Relaxed structures: NiSi

The outermost plane of Ni on both faces of a (001) film of NiSi was replaced by Co, Pd or Pt. The film has 16 atoms in its cell. They relaxed, at the in-plane lattice that an earlier step gave it.

A (001) film of NiSi, about 11 Å thick, with Co for the outermost Ni, relaxed in PBEsol (VASP):
16
Lattice="5.0841 0 0 0 3.3714 0 0 0 22.5403" pbc="T T F"
Si 4.089 2.529 6.618
Co 2.681 0.843 6.89
Ni 0.12 0.843 7.52
Si 1.652 2.529 7.976
Si 3.468 0.843 9.005
Ni 5.046 2.529 9.553
Ni 2.499 2.529 10.237
Si 0.91 0.843 10.784
Si 4.175 2.529 11.756
Ni 2.585 0.843 12.303
Ni 0.038 0.843 12.987
Si 1.616 2.529 13.536
Si 3.432 0.843 14.565
Ni 4.964 2.529 15.021
Co 2.403 2.529 15.65
Si 0.995 0.843 15.922

A (001) film of NiSi, about 11 Å thick, with Pd for the outermost Ni, relaxed in PBEsol (VASP):
16
Lattice="5.0841 0 0 0 3.3714 0 0 0 22.5403" pbc="T T F"
Si 4.446 2.529 6.248
Pd 2.672 0.843 6.664
Ni 0.083 0.843 7.546
Si 1.605 2.529 8.006
Si 3.483 0.843 9.018
Ni 5.038 2.529 9.564
Ni 2.494 2.529 10.223
Si 0.911 0.843 10.787
Si 4.173 2.529 11.753
Ni 2.59 0.843 12.317
Ni 0.046 0.843 12.976
Si 1.601 2.529 13.522
Si 3.479 0.843 14.535
Ni 5.001 2.529 14.995
Pd 2.412 2.529 15.876
Si 0.638 0.843 16.292
